Computed properties of Rh5Ni3 (I-4m2)

Rh5Ni3 was derived from Co5Ni3 (I-4m2) by replacing Co by Rh.

The geometry is from PBEsol (our DFT code, 420 eV cutoff) under symmetry constraints. Single-point runs followed with the hybrid HSE06 (our DFT code) and r2SCAN-L (VASP). Values from the machine-learned potential MACE-MPA-0 follow a separate relaxation.

Computing times, on virtual CPUs of a shared AMD EPYC server
Method | k-points | One run
PBEsol (our DFT code) | 10×10×10 | 98 s on 2 CPUs
r2SCAN-L (VASP) | 10×10×10 | not given
r2SCAN (our DFT code) | 10×10×10 | 2.4 min on 1 CPU
HSE06 (our DFT code) | 8×8×8 | 2.1 min on 16 CPUs
HSEsol (our DFT code) | 8×8×8 | 2.3 min on 16 CPUs
MACE-MPA-0 | n/a | under 1 s on 1 CPU
PBEsol+DMFT (w2dynamics) | 10×10×10 | not given
One run is the wall time to compute the 8-atom cell from scratch, at fixed geometry with those k-points, plus any analysis of its bands, orbitals and charges, which differs between methods. DMFT's k-points and times are for primitive cells, which can have fewer atoms, and one run covers its bands and all the iterations of its loop.

HSE06 tends to make a metal's bands too wide and its moments too large, so a GGA is often nearer to measurement. r2SCAN-L is an orbital-free form of r2SCAN, which takes the density's Laplacian in place of the kinetic energy density. The density of states is a broadened average over interpolated bands, and can be 20% or more from the value at the Fermi level itself. The spins were started parallel, and another order may lie lower.

Tetragonal, I-4m2 (No. 119), with a = 3.676 Å, c = 14.796 Å
Rh 2a (0, 0, 0), 4e (0, 0, 0.2513), 4f (0, 1/2, 0.1223)
Ni 2b (0, 0, 1/2), 4f (1/2, 0, 0.1249)

Property | Method and value
Formation energy (eV/atom) | PBEsol gives 0.058, MACE-MPA-0 gives 0.038
Spin moment per atom (μB) | PBEsol gives 0.41, HSE06 gives 0.96, r2SCAN-L gives 0.55
Volume per atom (Å³) | PBEsol gives 12.49, MACE-MPA-0 gives 13.17
Bulk modulus (GPa) | MACE-MPA-0 gives 238
Density of states at E_F (states/eV per atom) | PBEsol gives 1.58, HSE06 gives 0.58, r2SCAN-L gives 1.26

It has no band gap in PBEsol, and the states at the Fermi level are mainly Rh d and Ni d. It has none in HSE06 or HSEsol either. Dynamical mean-field theory (PBEsol+DMFT in w2dynamics; U = 8.5 eV and J = 0.93 eV on Ni d; U = 4.5 eV and J = 0.67 eV on Rh d) describes the paramagnet at 600 K. Such results depend on U and J. The paramagnet is a Fermi liquid. It has a mass enhancement of 1.5 and no large unscreened d moment.

At 0 K, MACE-MPA-0 finds no imaginary vibration in a supercell of 32 atoms. In PBEsol it is unstable against its elements.